Relaxed structures: TaNb2CN2

In TaNb2CN2, every N atom was replaced by O or P. Each began in the structure of TaNb2CN2, and the atoms and the lattice relaxed within its symmetry.

TaNb2CN2 (Cm), relaxed in r2SCAN (VASP):
{"group": "Cm", "cell": {"a": 7.749, "b": 2.995, "c": 5.94, "beta": 102.96}, "sites": [["C", "2a", 0.1105, 0, 0.7757], ["N", "2a", 0.2763, 0.5, 0.4394], ["N", "2a", 0.4466, 0, 0.119], ["Nb", "2a", 0.2209, 0.5, 0.0532], ["Nb", "2a", 0.3899, 0, 0.7225], ["Ta", "2a", 0.0558, 0, 0.3902]]}

TaNb2CN2 (Cm), relaxed in AM05 (SIESTA):
{"group": "Cm", "cell": {"a": 7.672, "b": 2.962, "c": 5.873, "beta": 102.89}, "sites": [["C", "2a", 0.1105, 0, 0.7768], ["N", "2a", 0.2771, 0.5, 0.4407], ["N", "2a", 0.4457, 0, 0.1161], ["Nb", "2a", 0.2213, 0.5, 0.0536], ["Nb", "2a", 0.3895, 0, 0.7229], ["Ta", "2a", 0.0559, 0, 0.3898]]}

TaNb2CO2 (Cm), relaxed in r2SCAN (VASP):
{"group": "Cm", "cell": {"a": 7.868, "b": 2.969, "c": 5.96, "beta": 100.03}, "sites": [["C", "2a", 0.1108, 0, 0.7757], ["Nb", "2a", 0.2168, 0.5, 0.0431], ["Nb", "2a", 0.3931, 0, 0.7246], ["O", "2a", 0.2771, 0.5, 0.4283], ["O", "2a", 0.4457, 0, 0.1298], ["Ta", "2a", 0.0566, 0, 0.3984]]}

TaNb2CO2 (Cm), relaxed in AM05 (SIESTA):
{"group": "Cm", "cell": {"a": 7.79, "b": 2.939, "c": 5.883, "beta": 100.1}, "sites": [["C", "2a", 0.111, 0, 0.777], ["Nb", "2a", 0.2171, 0.5, 0.0453], ["Nb", "2a", 0.3927, 0, 0.7249], ["O", "2a", 0.2795, 0.5, 0.4319], ["O", "2a", 0.4432, 0, 0.1237], ["Ta", "2a", 0.0566, 0, 0.3972]]}

TaNb2CP2 (Cm), relaxed in r2SCAN (VASP):
{"group": "Cm", "cell": {"a": 8.695, "b": 3.242, "c": 6.42, "beta": 102.6}, "sites": [["C", "2a", 0.107, 0, 0.7777], ["Nb", "2a", 0.213, 0.5, 0.02], ["Nb", "2a", 0.4003, 0, 0.7267], ["P", "2a", 0.2757, 0.5, 0.4346], ["P", "2a", 0.4458, 0, 0.1211], ["Ta", "2a", 0.0582, 0, 0.4199]]}

TaNb2CP2 (Cm), relaxed in AM05 (SIESTA):
{"group": "Cm", "cell": {"a": 8.617, "b": 3.19, "c": 6.348, "beta": 102.09}, "sites": [["C", "2a", 0.1059, 0, 0.7782], ["Nb", "2a", 0.2113, 0.5, 0.0212], ["Nb", "2a", 0.4, 0, 0.7269], ["P", "2a", 0.2784, 0.5, 0.4338], ["P", "2a", 0.4442, 0, 0.1212], ["Ta", "2a", 0.0602, 0, 0.4186]]}

TaNb2CO2 (Cm), held on the lattice of TaNb2CN2, relaxed in PBE (VASP):
{"group": "Cm", "cell": {"a": 7.734, "b": 2.989, "c": 5.924, "beta": 102.94}, "sites": [["C", "2a", 0.1112, 0, 0.7784], ["Nb", "2a", 0.2191, 0.5, 0.045], ["Nb", "2a", 0.3923, 0, 0.7243], ["O", "2a", 0.2762, 0.5, 0.4314], ["O", "2a", 0.4458, 0, 0.1229], ["Ta", "2a", 0.0554, 0, 0.398]]}

TaNb2CO2 (Cm), held on the lattice of TaNb2CN2, relaxed in r2SCAN (VASP):
{"group": "Cm", "cell": {"a": 7.749, "b": 2.995, "c": 5.94, "beta": 102.96}, "sites": [["C", "2a", 0.111, 0, 0.7762], ["Nb", "2a", 0.2188, 0.5, 0.0444], ["Nb", "2a", 0.3924, 0, 0.7232], ["O", "2a", 0.2749, 0.5, 0.4298], ["O", "2a", 0.4474, 0, 0.1285], ["Ta", "2a", 0.0556, 0, 0.398]]}

TaNb2CO2 (Cm), held on the lattice of TaNb2CN2, relaxed in AM05 (SIESTA):
{"group": "Cm", "cell": {"a": 7.672, "b": 2.962, "c": 5.873, "beta": 102.89}, "sites": [["C", "2a", 0.1112, 0, 0.7775], ["Nb", "2a", 0.2194, 0.5, 0.0463], ["Nb", "2a", 0.392, 0, 0.7237], ["O", "2a", 0.276, 0.5, 0.4323], ["O", "2a", 0.446, 0, 0.1234], ["Ta", "2a", 0.0554, 0, 0.3969]]}
